Computed properties of In2GaSc3N6 (P31m)

This crystal was built from GaAlN2 (P3m1; itself made from AlN by substitution) by replacing 66.7% of the Ga by In in an ordered pattern, then replacing Al by Sc.

How was it computed?
Quantum ESPRESSO relaxed the cell in PBE, with GBRV 1.5 ultrasoft PBE pseudopotentials, cutoffs of 50 Ry for the orbitals and 400 Ry for the density, and Gaussian smearing of 0.02 eV. That geometry also served for the hybrid HSE06 (VASP). A copy was also relaxed with the machine-learned potential PET-OMAD-S.

Computing times, on virtual CPUs of a shared server
Method | k-points | One run
PBE (Quantum ESPRESSO) | 5×5×5 | 2.7 min on 4 CPUs
r2SCAN (VASP) | 5×5×5 | not given
HSE06 (VASP) | 3×3×3 | not given
PET-OMAD-S | n/a | under 1 s on 1 CPU
One run is the wall time to compute the 12-atom cell from scratch, at fixed geometry with those k-points, plus any analysis of its bands, orbitals and charges, which differs between methods.

Where are the atoms?
data_In2GaSc3N6
_symmetry_space_group_name_H-M 'P31m'
_symmetry_Int_Tables_number 157
_cell_length_a 6.073
_cell_length_b 6.073
_cell_length_c 5.429
_cell_angle_alpha 90
_cell_angle_beta 90
_cell_angle_gamma 120
loop_
_atom_site_label
_atom_site_fract_x
_atom_site_fract_y
_atom_site_fract_z
N1 0 0 0.8683
N2 0.3333 0.6667 0.9003
N3 0 0.3088 0.3819
Sc1 0 0.3275 0.9908
Ga1 0 0 0.504
In1 0.3333 0.6667 0.4945

Sc has 4 N at 2.10 to 2.13 Å; In has 4 N at 2.19 to 2.20 Å; Ga has 4 N at 1.98 to 1.99 Å.

What is known of its stability?
At 0 K, PET-OMAD-S finds no imaginary vibration in a supercell of 24 atoms.

What does the calculation predict?
Property | PBE | HSE06 | PET-OMAD-S
Band gap (eV) | 1.52 | 2.62 | n/a
Formation energy (eV/atom) | −0.868 | n/a | −0.983
Volume per atom (Å³) | 14.45 | n/a | 14.02
Bulk modulus (GPa) | n/a | n/a | 143

In PBE the gap is indirect; the valence edge is mainly N p; the conduction edge is mainly N s and In s.